Relaxed structures: CsRbY2Se4

In CsRbY2Se4, every Rb atom was replaced by Na or Tl. Each began in the structure of CsRbY2Se4, and the atoms and the lattice relaxed within its symmetry.

CsRbY2Se4 (P-6m2), relaxed in PBEsol (VASP):
{"group": "P-6m2", "cell": {"a": 4.177, "c": 16.083}, "sites": [["Cs", "1e", "2/3", "1/3", 0], ["Rb", "1b", 0, 0, 0.5], ["Se", "2g", 0, 0, 0.1595], ["Se", "2i", "2/3", "1/3", 0.3521], ["Y", "2h", "1/3", "2/3", 0.2558]]}

CsRbY2Se4 (P-6m2), relaxed in vdW-DF3-opt1 (Quantum ESPRESSO):
{"group": "P-6m2", "cell": {"a": 4.176, "c": 16.095}, "sites": [["Cs", "1e", "2/3", "1/3", 0], ["Rb", "1b", 0, 0, 0.5], ["Se", "2g", 0, 0, 0.1593], ["Se", "2i", "2/3", "1/3", 0.353], ["Y", "2h", "1/3", "2/3", 0.2561]]}

CsRbY2Se4 (P-6m2), relaxed in r2SCANh (VASP):
{"group": "P-6m2", "cell": {"a": 4.224, "c": 16.293}, "sites": [["Cs", "1e", "2/3", "1/3", 0], ["Rb", "1b", 0, 0, 0.5], ["Se", "2g", 0, 0, 0.1611], ["Se", "2i", "2/3", "1/3", 0.3519], ["Y", "2h", "1/3", "2/3", 0.2564]]}

CsNaY2Se4 (P-6m2), relaxed in PBEsol (VASP):
{"group": "P-6m2", "cell": {"a": 4.128, "c": 15.283}, "sites": [["Cs", "1e", "2/3", "1/3", 0], ["Na", "1b", 0, 0, 0.5], ["Se", "2g", 0, 0, 0.1683], ["Se", "2i", "2/3", "1/3", 0.3741], ["Y", "2h", "1/3", "2/3", 0.2712]]}

CsNaY2Se4 (P-6m2), relaxed in r2SCANh (VASP):
{"group": "P-6m2", "cell": {"a": 4.171, "c": 15.455}, "sites": [["Cs", "1e", "2/3", "1/3", 0], ["Na", "1b", 0, 0, 0.5], ["Se", "2g", 0, 0, 0.1704], ["Se", "2i", "2/3", "1/3", 0.3745], ["Y", "2h", "1/3", "2/3", 0.2723]]}

CsNaY2Se4 (P-6m2), relaxed in HSE06 (VASP):
{"group": "P-6m2", "cell": {"a": 4.172, "c": 15.462}, "sites": [["Cs", "1e", "2/3", "1/3", 0], ["Na", "1b", 0, 0, 0.5], ["Se", "2g", 0, 0, 0.1699], ["Se", "2i", "2/3", "1/3", 0.3734], ["Y", "2h", "1/3", "2/3", 0.2715]]}

CsTlY2Se4 (P-6m2), relaxed in r2SCAN (VASP):
{"group": "P-6m2", "cell": {"a": 4.203, "c": 16.117}, "sites": [["Cs", "1e", "2/3", "1/3", 0], ["Se", "2g", 0, 0, 0.1633], ["Se", "2i", "2/3", "1/3", 0.3578], ["Tl", "1b", 0, 0, 0.5], ["Y", "2h", "1/3", "2/3", 0.2606]]}

CsTlY2Se4 (P-6m2), relaxed in vdW-DF3-opt1 (Quantum ESPRESSO):
{"group": "P-6m2", "cell": {"a": 4.146, "c": 15.906}, "sites": [["Cs", "1e", "2/3", "1/3", 0], ["Se", "2g", 0, 0, 0.1614], ["Se", "2i", "2/3", "1/3", 0.3591], ["Tl", "1b", 0, 0, 0.5], ["Y", "2h", "1/3", "2/3", 0.2603]]}

CsTlY2Se4 (P-6m2), relaxed in r2SCANh (VASP):
{"group": "P-6m2", "cell": {"a": 4.197, "c": 16.107}, "sites": [["Cs", "1e", "2/3", "1/3", 0], ["Se", "2g", 0, 0, 0.1632], ["Se", "2i", "2/3", "1/3", 0.3576], ["Tl", "1b", 0, 0, 0.5], ["Y", "2h", "1/3", "2/3", 0.2604]]}
